Magnetic moments of Cs4FeO3 (P-1)

The starting structure is Materials Project mp-1205381.

VASP relaxed the atoms and the lattice in PBE+U, with PBE PAW potentials (O, Fe_pv, Cs_sv), a 520 eV cutoff, Gaussian smearing of 0.05 eV, U = 5.3 eV on Fe d and 4×4×3 k-points along the computed cell's own vectors. r2SCAN was run once at that geometry, with no U, from the same starting spins. The spins are collinear and spin–orbit coupling is left out, so no moment has an orbital part. An atom's moment is the part within a sphere round it, so the atoms' moments needn't add up to the cell's. In a test, such moments on V to Ni lay typically 0.2 to 0.4 μB from measured ordered moments. In a test, a search of spin orders like the one below ended with antiparallel spins for three in four known antiferromagnets, and with parallel ones for seven in eight ferromagnets.

Computing times, on virtual CPUs of a shared server
Method | k-points | Work | Runs | Total CPU time
PBE+U (VASP) | 4×4×3 | 1 cell of 16 atoms, relaxed | 5 | 3.1 h
r2SCAN (VASP) | 4×4×3 | 1 cell of 16 atoms, fixed geometry | 1 | 93 min
A total includes any relaxation, mostly from another method's geometry, and further runs for band edges, spin states, other properties or references, whose cells and meshes can differ.

The PBE+U formation energy is against the pure elements, each relaxed by the same method but with no U on Fe. It includes the fitted corrections of Wang et al. (2021) that the Materials Project uses: −0.687 eV for each O and −2.256 eV for each Fe. In a test on known compounds, such values lay typically 0.05 eV per atom from measured enthalpies, and over 0.18 in one case of ten. It doesn't show whether the crystal is stable against other compounds.

The crystal is triclinic, P-1 (No. 2), with a = 7.215 Å, b = 7.222 Å, c = 10.162 Å, α = 80.2°, β = 71.7°, γ = 63.9°. These and the sites are of the conventional cell, and the computed one has 16 atoms.

Element | Site | Position | Spin moment in PBE+U (μB) | Spin moment in r2SCAN (μB)
O | 2i | 0.1250, 0.0276, 0.6698 | 0.07 | 0.14
O | 2i | 0.4523, 0.1714, 0.2045 | 0.07 | 0.14
O | 2i | 0.7326, 0.4465, 0.1768 | 0.07 | 0.15
Fe | 2i | 0.6896, 0.1981, 0.2352 | 3.66 | 3.50
Cs | 2i | 0.0288, 0.2426, 0.3991 | 0.00 | 0.00
Cs | 2i | 0.2072, 0.2084, 0.0089 | 0.00 | 0.00
Cs | 2i | 0.2742, 0.6454, 0.1502 | 0.00 | 0.00
Cs | 2i | 0.4290, 0.2170, 0.6203 | 0.00 | −0.01

Net spin moment of the 16-atom cell: PBE+U gives 8.00 μB, r2SCAN gives 8.00 μB
Formation energy: PBE+U gives −1.402 eV/atom
Volume: PBE+U gives 28.20 Å³ per atom

In PBE+U the state given has parallel spins, and a gap at the computed k-points. Its spins started with sizes of 5 μB on Fe. The crystal was first relaxed from a start with parallel spins, and one other pattern of signs was then tried at that geometry. The first state is the one given. The other had antiparallel spins that cancel, and lay within 1 meV per atom of Fe of it, above or below. So small a difference leaves the true order open. The relaxation kept the symmetry of the atoms and their starting spins. Any distortions of under 0.02 Å were then averaged out.